Relaxed structures: Zn2SeTe

In Zn2SeTe, a fraction x of the Zn atoms was replaced by Mg. Every composition used one cell of 8 atoms with 4 of these sites, and the atoms and the lattice relaxed.

Zn2SeTe (I-42d), relaxed in BEEF-vdW (VASP):
{"group": "I-42d", "cell": {"a": 6.003, "c": 11.991}, "sites": [["Se", "4b", 0, 0, 0.5], ["Te", "4a", 0, 0, 0], ["Zn", "8d", 0.2269, 0.75, 0.625]]}

MgZn3Se2Te2 (C2), relaxed in PBEsol (our DFT code):
{"group": "C2", "cell": {"a": 13.199, "b": 5.935, "c": 5.941, "beta": 116.22}, "sites": [["Mg", "2b", 0, 0.8416, 0.5], ["Se", "4c", 0.1299, 0.6177, 0.8912], ["Te", "4c", 0.1276, 0.136, 0.3706], ["Zn", "2a", 0, 0.398, 0], ["Zn", "4c", 0.25, 0.8764, 0.2283]]}

MgZnSeTe (Cc), relaxed in BEEF-vdW (VASP):
{"group": "Cc", "cell": {"a": 8.699, "b": 8.695, "c": 7.469, "beta": 125.14}, "sites": [["Mg", "4a", 0.2646, 0.1401, 0.2503], ["Se", "4a", 0.1301, 0.3827, 0.0001], ["Te", "4a", 0.1164, 0.1304, 0.4998], ["Zn", "4a", 0.2389, 0.3845, 0.7498]]}

MgZnSeTe (Cc), relaxed in r2SCAN+D3(BJ)+SOC (our DFT code):
{"group": "Cc", "cell": {"a": 8.532, "b": 8.528, "c": 7.299, "beta": 125.1}, "sites": [["Mg", "4a", 0.2651, 0.14, 0.2501], ["Se", "4a", 0.1315, 0.3844, 0.0002], ["Te", "4a", 0.1148, 0.132, 0.4997], ["Zn", "4a", 0.2386, 0.3854, 0.7499]]}

Mg3ZnSe2Te2 (C2), relaxed in PBEsol (our DFT code):
{"group": "C2", "cell": {"a": 13.544, "b": 6.117, "c": 6.105, "beta": 116.19}, "sites": [["Mg", "2a", 0, 0.5968, 0], ["Mg", "4c", 0.25, 0.1242, 0.2783], ["Se", "4c", 0.1207, 0.3677, 0.3807], ["Te", "4c", 0.1218, 0.8867, 0.8629], ["Zn", "2b", 0, 0.146, 0.5]]}

Mg2SeTe (I-42d), relaxed in BEEF-vdW (VASP):
{"group": "I-42d", "cell": {"a": 6.276, "c": 12.502}, "sites": [["Mg", "8d", 0.2233, 0.75, 0.625], ["Se", "4b", 0, 0, 0.5], ["Te", "4a", 0, 0, 0]]}

Mg2SeTe (I-42d), relaxed in r2SCAN+D3(BJ)+SOC (our DFT code):
{"group": "I-42d", "cell": {"a": 6.174, "c": 12.296}, "sites": [["Mg", "8d", 0.2227, 0.75, 0.625], ["Se", "4b", 0, 0, 0.5], ["Te", "4a", 0, 0, 0]]}
